Relaxed structures: MoSe2

In a sheet of MoSe2, every Se atom was replaced by S or Te. Each began in the structure of MoSe2, and the atoms and the in-plane lattice relaxed within its symmetry.

A sheet of MoS2, held on the lattice of MoSe2, relaxed in PBE (GPAW):
3
Lattice="3.3179 0 0 -1.6589 2.8734 0 0 0 16.3514" pbc="T T F"
S 1.659 0.958 6.653
Mo 0 1.916 8.176
S 1.659 0.958 9.698
